Relaxed structures: KNaLi2Se2

In KNaLi2Se2, one Se atom in 8 (site 1 of 2) was replaced by Br or Sb. All runs used one cell of 24 atoms, in which the atoms and the lattice relaxed.

KNaLi2Se2 (P4mm), relaxed in PBE (VASP):
{"group": "P4mm", "cell": {"a": 4.37, "c": 7.224}, "sites": [["K", "1a", 0, 0, 0.3469], ["Li", "2c", 0, 0.5, 0.9965], ["Na", "1b", 0.5, 0.5, 0.6754], ["Se", "1a", 0, 0, 0.7915], ["Se", "1b", 0.5, 0.5, 0.1932]]}

Br substituting for Se (site 1 of 2) in KNaLi2Se2 (P4mm), 1 in 8, spin-polarized, relaxed in PBE (VASP):
{"group": "I4mm", "cell": {"a": 8.727, "c": 15.392}, "sites": [["Br", "2a", 0, 0, 0.6656], ["K", "8c", 0.245, 0.245, 0.0716], ["Li", "8d", 0, 0.2504, 0.252], ["Li", "8d", 0, 0.2653, 0.7596], ["Na", "2a", 0, 0, 0.3932], ["Na", "2a", 0, 0, 0.9014], ["Na", "4b", 0, 0.5, 0.4082], ["Se", "2a", 0, 0, 0.1624], ["Se", "4b", 0, 0.5, 0.1587], ["Se", "8c", 0.2478, 0.2478, 0.8527]]}

Sb substituting for Se (site 1 of 2) in KNaLi2Se2 (P4mm), 1 in 8, spin-polarized, relaxed in PBE (VASP):
{"group": "I4mm", "cell": {"a": 8.781, "c": 14.91}, "sites": [["K", "8c", 0.2373, 0.2373, 0.0733], ["Li", "8d", 0, 0.2495, 0.2558], ["Li", "8d", 0, 0.2596, 0.7543], ["Na", "2a", 0, 0, 0.4173], ["Na", "2a", 0, 0, 0.889], ["Na", "4b", 0, 0.5, 0.4117], ["Sb", "2a", 0, 0, 0.6392], ["Se", "2a", 0, 0, 0.1657], ["Se", "4b", 0, 0.5, 0.156], ["Se", "8c", 0.2479, 0.2479, 0.8549]]}
